Relaxed structures: YAuOSe

In YAuOSe, every Y atom was replaced by Al, Sc, Lu or Bi. Each began in the structure of YAuOSe, and the atoms and the lattice relaxed within its symmetry.

AlAuOSe (Cmme), unstable to distortion according to a learned potential, relaxed in PBEsol:
{"group": "Cmme", "cell": {"a": 5.125, "b": 5.226, "c": 9.358}, "sites": [["Al", "4g", 0, 0.25, 0.5846], ["Au", "4c", 0, 0, 0], ["O", "4b", 0.25, 0, 0.5], ["Se", "4g", 0, 0.25, 0.2326]]}

AlAuOSe (Cmme), unstable to distortion according to a learned potential, relaxed in HSE06:
{"group": "Cmme", "cell": {"a": 5.145, "b": 5.226, "c": 9.398}, "sites": [["Al", "4g", 0, 0.25, 0.5818], ["Au", "4c", 0, 0, 0], ["O", "4b", 0.25, 0, 0.5], ["Se", "4g", 0, 0.25, 0.2329]]}

ScAuOSe (Cmme), unstable to distortion according to a learned potential, relaxed in PBEsol:
{"group": "Cmme", "cell": {"a": 5.333, "b": 5.333, "c": 9.387}, "sites": [["Au", "4e", 0.25, 0.25, 0], ["O", "4b", 0.25, 0, 0.5], ["Sc", "4g", 0, 0.25, 0.6021], ["Se", "4g", 0, 0.25, 0.2303]]}

ScAuOSe (Cmme), unstable to distortion according to a learned potential, relaxed in HSE06:
{"group": "Cmme", "cell": {"a": 5.369, "b": 5.384, "c": 9.477}, "sites": [["Au", "4e", 0.25, 0.25, 0], ["O", "4b", 0.25, 0, 0.5], ["Sc", "4g", 0, 0.25, 0.6001], ["Se", "4g", 0, 0.25, 0.2281]]}

LuAuOSe (Cmme), relaxed in PBEsol:
{"group": "Cmme", "cell": {"a": 5.467, "b": 5.475, "c": 9.452}, "sites": [["Au", "4e", 0.25, 0.25, 0], ["Lu", "4g", 0, 0.25, 0.6125], ["O", "4b", 0.25, 0, 0.5], ["Se", "4g", 0, 0.25, 0.2246]]}

LuAuOSe (Cmme), relaxed in HSE06:
{"group": "Cmme", "cell": {"a": 5.53, "b": 5.552, "c": 9.548}, "sites": [["Au", "4e", 0.25, 0.25, 0], ["Lu", "4g", 0, 0.25, 0.6102], ["O", "4b", 0.25, 0, 0.5], ["Se", "4g", 0, 0.25, 0.2214]]}

BiAuOSe (Cmme), relaxed in PBEsol:
{"group": "Cmme", "cell": {"a": 5.634, "b": 5.652, "c": 9.61}, "sites": [["Au", "4e", 0.25, 0.25, 0], ["Bi", "4g", 0, 0.25, 0.6288], ["O", "4b", 0.25, 0, 0.5], ["Se", "4g", 0, 0.25, 0.2147]]}

BiAuOSe (Cmme), relaxed in HSE06:
{"group": "Cmme", "cell": {"a": 5.654, "b": 5.703, "c": 9.699}, "sites": [["Au", "4e", 0.25, 0.25, 0], ["Bi", "4g", 0, 0.25, 0.6254], ["O", "4b", 0.25, 0, 0.5], ["Se", "4g", 0, 0.25, 0.2136]]}

BiAuOSe (Cmme), held on the lattice of YAuOSe, relaxed in r2SCAN:
{"group": "Cmme", "cell": {"a": 5.588, "b": 5.621, "c": 9.58}, "sites": [["Au", "4e", 0.25, 0.25, 0], ["Bi", "4g", 0, 0.25, 0.6288], ["O", "4b", 0.25, 0, 0.5], ["Se", "4g", 0, 0.25, 0.2163]]}

BiAuOSe (Cmme), held on the lattice of YAuOSe, relaxed in PBEsol:
{"group": "Cmme", "cell": {"a": 5.548, "b": 5.563, "c": 9.448}, "sites": [["Au", "4e", 0.25, 0.25, 0], ["Bi", "4g", 0, 0.25, 0.6317], ["O", "4b", 0.25, 0, 0.5], ["Se", "4g", 0, 0.25, 0.2178]]}

BiAuOSe (Cmme), held on the lattice of YAuOSe, relaxed in HSE06:
{"group": "Cmme", "cell": {"a": 5.599, "b": 5.628, "c": 9.55}, "sites": [["Au", "4e", 0.25, 0.25, 0], ["Bi", "4g", 0, 0.25, 0.6278], ["O", "4b", 0.25, 0, 0.5], ["Se", "4g", 0, 0.25, 0.216]]}
